Relaxed structures: TaNb2C3

In TaNb2C3, one Nb atom in 8 was replaced by Ti, W or Pb. All runs used one cell of 24 atoms, in which the atoms and the lattice relaxed.

Ti substituting for Nb in TaNb2C3 (P-3m1), 1 in 8, relaxed in PBE (GPAW):
{"group": "P3m1", "cell": {"a": 6.32, "c": 7.734}, "sites": [["C", "1a", 0, 0, 0.6651], ["C", "1b", "1/3", "2/3", 0.3349], ["C", "1c", "2/3", "1/3", 0.9998], ["C", "3d", 0.1651, 0.3303, 0.0019], ["C", "3d", 0.3308, 0.1654, 0.333], ["C", "3d", 0.5001, 0.0001, 0.6653], ["Nb", "1b", "1/3", "2/3", 0.833], ["Nb", "3d", 0.0006, 0.5003, 0.1652], ["Nb", "3d", 0.3316, 0.1658, 0.8358], ["Ta", "1c", "2/3", "1/3", 0.5011], ["Ta", "3d", 0.1661, 0.3322, 0.4988], ["Ti", "1a", 0, 0, 0.1661]]}

W substituting for Nb in TaNb2C3 (P-3m1), 1 in 8, relaxed in PBE (GPAW):
{"group": "P3m1", "cell": {"a": 6.32, "c": 7.74}, "sites": [["C", "1a", 0, 0, 0.6653], ["C", "1b", "1/3", "2/3", 0.3345], ["C", "1c", "2/3", "1/3", 0.0003], ["C", "3d", 0.1651, 0.3303, 0.002], ["C", "3d", 0.3303, 0.1651, 0.3331], ["C", "3d", 0.5, 0, 0.665], ["Nb", "1b", "1/3", "2/3", 0.8341], ["Nb", "3d", 0.3333, 0.1667, 0.8357], ["Nb", "3d", 0.5004, 0.0008, 0.1657], ["Ta", "1c", "2/3", "1/3", 0.5006], ["Ta", "3d", 0.1665, 0.333, 0.499], ["W", "1a", 0, 0, 0.164]]}

Pb substituting for Nb in TaNb2C3 (P-3m1), 1 in 8, relaxed in PBE (GPAW):
{"group": "P3m1", "cell": {"a": 6.411, "c": 7.833}, "sites": [["C", "1a", 0, 0, 0.6657], ["C", "1b", "1/3", "2/3", 0.3336], ["C", "1c", "2/3", "1/3", 0.0022], ["C", "3d", 0.0008, 0.5004, 0.665], ["C", "3d", 0.1738, 0.3477, 0.993], ["C", "3d", 0.3457, 0.1728, 0.3428], ["Nb", "1b", "1/3", "2/3", 0.8204], ["Nb", "3d", 0.0001, 0.5001, 0.1651], ["Nb", "3d", 0.3405, 0.1703, 0.8299], ["Pb", "1a", 0, 0, 0.1645], ["Ta", "1c", "2/3", "1/3", 0.5138], ["Ta", "3d", 0.1688, 0.3376, 0.5042]]}
